Relaxed structures: C5H3BrOS

In C5H3BrOS, every H atom was replaced by F or Cl. Each began in the structure of C5H3BrOS, and the atoms and the lattice relaxed within its symmetry.

C5H3BrOS (P21/c), relaxed in HSE06+D3 (VASP):
{"group": "P2_1/c", "cell": {"a": 4.325, "b": 8.409, "c": 17.209, "beta": 91.37}, "sites": [["Br", "4e", 0.4394, 0.1109, 0.1112], ["C", "4e", 0.0148, 0.184, 0.3906], ["C", "4e", 0.0941, 0.6771, 0.5777], ["C", "4e", 0.2123, 0.0697, 0.4298], ["C", "4e", 0.2678, 0.5885, 0.6325], ["C", "4e", 0.2904, 0.6607, 0.7039], ["H", "4e", 0.048, 0.6422, 0.5181], ["H", "4e", 0.2746, 0.1007, 0.4906], ["H", "4e", 0.4064, 0.6177, 0.7561], ["O", "4e", 0.3104, 0.5518, 0.9002], ["S", "4e", 0.1003, 0.6637, 0.2047]]}

C5H3BrOS (P21/c), relaxed in rVV10 (our DFT code):
{"group": "P2_1/c", "cell": {"a": 4.065, "b": 8.467, "c": 16.987, "beta": 90.73}, "sites": [["Br", "4e", 0.4378, 0.1219, 0.1114], ["C", "4e", 0.0164, 0.1841, 0.3903], ["C", "4e", 0.0914, 0.6743, 0.5778], ["C", "4e", 0.216, 0.0666, 0.4297], ["C", "4e", 0.2666, 0.5829, 0.6338], ["C", "4e", 0.2944, 0.6539, 0.7068], ["H", "4e", 0.0421, 0.6399, 0.5171], ["H", "4e", 0.2811, 0.0953, 0.4919], ["H", "4e", 0.4111, 0.6089, 0.7602], ["O", "4e", 0.3154, 0.5566, 0.8985], ["S", "4e", 0.1043, 0.6647, 0.2081]]}

C5H3BrOS (P21/c), relaxed in r2SCAN+D3(BJ) (our DFT code):
{"group": "P2_1/c", "cell": {"a": 4.081, "b": 8.461, "c": 17.075, "beta": 90.64}, "sites": [["Br", "4e", 0.4362, 0.117, 0.1124], ["C", "4e", 0.0155, 0.1837, 0.3908], ["C", "4e", 0.0903, 0.6749, 0.578], ["C", "4e", 0.2145, 0.067, 0.43], ["C", "4e", 0.2652, 0.5852, 0.6337], ["C", "4e", 0.2935, 0.6575, 0.7056], ["H", "4e", 0.0403, 0.6396, 0.5183], ["H", "4e", 0.2819, 0.0974, 0.4911], ["H", "4e", 0.411, 0.6137, 0.7582], ["O", "4e", 0.309, 0.5558, 0.8999], ["S", "4e", 0.1054, 0.6628, 0.2059]]}

C5F3BrOS (P21/c), relaxed in rVV10 (our DFT code) (doubtful: it relaxed to a cell whose proportions differ from the given one's by over 8%):
{"group": "P2_1/c", "cell": {"a": 4.058, "b": 8.507, "c": 19.97, "beta": 96.08}, "sites": [["Br", "4e", 0.4531, 0.6118, 0.3781], ["C", "4e", 0.0087, 0.1708, 0.3837], ["C", "4e", 0.1159, 0.1826, 0.9075], ["C", "4e", 0.168, 0.549, 0.0848], ["C", "4e", 0.2768, 0.0911, 0.8613], ["C", "4e", 0.289, 0.1747, 0.8025], ["F", "4e", 0.0776, 0.1299, 0.9691], ["F", "4e", 0.2644, 0.5991, 0.0238], ["F", "4e", 0.4298, 0.1246, 0.7488], ["O", "4e", 0.2397, 0.0806, 0.6059], ["S", "4e", 0.1108, 0.141, 0.3015]]}

C5F3BrOS (P21/c), relaxed in r2SCAN+D3(BJ) (our DFT code) (doubtful: it relaxed to a cell whose proportions differ from the given one's by over 8%):
{"group": "P2_1/c", "cell": {"a": 4.074, "b": 8.525, "c": 20.107, "beta": 95.23}, "sites": [["Br", "4e", 0.4487, 0.1068, 0.877], ["C", "4e", 0.0064, 0.672, 0.8844], ["C", "4e", 0.1131, 0.6826, 0.4076], ["C", "4e", 0.1721, 0.052, 0.584], ["C", "4e", 0.2743, 0.593, 0.3613], ["C", "4e", 0.2859, 0.6765, 0.3033], ["F", "4e", 0.0733, 0.6297, 0.4676], ["F", "4e", 0.2574, 0.0997, 0.5236], ["F", "4e", 0.4239, 0.6282, 0.2504], ["O", "4e", 0.25, 0.5746, 0.1053], ["S", "4e", 0.1078, 0.6417, 0.8034]]}

C5Cl3BrOS (P21/c), relaxed in rVV10 (our DFT code):
{"group": "P2_1/c", "cell": {"a": 3.931, "b": 11.863, "c": 18.47, "beta": 99.44}, "sites": [["Br", "4e", 0.4528, 0.0473, 0.1577], ["C", "4e", 0.0071, 0.7344, 0.1025], ["C", "4e", 0.161, 0.1444, 0.4435], ["C", "4e", 0.1677, 0.6643, 0.59], ["C", "4e", 0.1716, 0.6518, 0.7162], ["C", "4e", 0.255, 0.5985, 0.6549], ["Cl", "4e", 0.1214, 0.1485, 0.5386], ["Cl", "4e", 0.247, 0.6026, 0.8042], ["Cl", "4e", 0.2641, 0.6187, 0.5076], ["O", "4e", 0.3259, 0.07, 0.4205], ["S", "4e", 0.0223, 0.2189, 0.3043]]}

C5Cl3BrOS (P21/c), relaxed in r2SCAN+D3(BJ) (our DFT code):
{"group": "P2_1/c", "cell": {"a": 3.946, "b": 12.042, "c": 18.637, "beta": 99.8}, "sites": [["Br", "4e", 0.4507, 0.0419, 0.1566], ["C", "4e", 0.0125, 0.7357, 0.1036], ["C", "4e", 0.15, 0.1454, 0.4409], ["C", "4e", 0.1702, 0.6651, 0.5906], ["C", "4e", 0.1702, 0.6508, 0.7149], ["C", "4e", 0.2552, 0.5995, 0.6544], ["Cl", "4e", 0.1096, 0.1464, 0.5337], ["Cl", "4e", 0.2383, 0.6009, 0.8008], ["Cl", "4e", 0.263, 0.6211, 0.5097], ["O", "4e", 0.3093, 0.073, 0.4174], ["S", "4e", 0.019, 0.2226, 0.305]]}
